Crystal record: La2NiIn5Ga5 (I-4m2)

The starting structure is that of Ce2NiGa10 (I4/mmm), with Ce replaced by La and half of the Ga replaced by In in one ordered arrangement.

Method
The geometry is from PBE (420 eV cutoff) under symmetry constraints. Single-point runs followed with r2SCAN. Values from the machine-learned potential SevenNet-0 follow a separate relaxation.

Computing times, on virtual CPUs of a shared Intel Xeon (Granite Rapids) server
Method | k-points | One run
PBE | 7×7×7 | 3.5 min on 2 CPUs
r2SCAN | 7×7×7 | 6.5 min on 1 CPU
SevenNet-0 | n/a | under 1 s on 1 CPU
One run is the wall time to compute the 13-atom cell from scratch, at fixed geometry with those k-points, plus any analysis of its bands, orbitals and charges, which differs between methods.

A machine-learned potential finds that this structure, once disturbed, distorts and gains at least 6 meV per atom. The density of states is a broadened average over interpolated bands, and can be 20% or more from the value at the Fermi level itself. The properties listed below are for a state with no moment on Ni. The k-mesh alone can make changes of about 3% in the density of states, so its trend here is hardly resolved.

Structure
The crystal is tetragonal (I-4m2). Its primitive cell in fractional coordinates:
a, b, c = 4.611, 4.611, 14.931 Å; α, β, γ = 98.88°, 81.12°, 90°
Ni 0.5 0.5 0
Ga 0.75 0.75 0.5
Ga 0.4571 0.0429 0.0857
Ga 0.9572 0.5428 0.0856
Ga 0.5428 0.9572 0.9144
Ga 0.0429 0.4571 0.9143
In 0.8086 0.1914 0.3827
In 0.25 0.25 0.5
In 0.0961 0.9039 0.8077
In 0.9039 0.0961 0.1923
In 0.1914 0.8086 0.6173
La 0.6246 0.3754 0.7508
La 0.3754 0.6246 0.2492

Properties
Property | PBE | SevenNet-0 | r2SCAN
Formation energy (eV/atom) | −0.289 | −0.321 | n/a
Volume per atom (Å³) | 23.83 | 23.79 | n/a
Density of states within 0.4 eV of E_F (states/eV per atom) | 0.39 | n/a | 0.33

It has no band gap in PBE.

Stability
At 0 K, SevenNet-0 finds it unstable, with imaginary vibration in a supercell of 52 atoms (down to 37i cm⁻¹).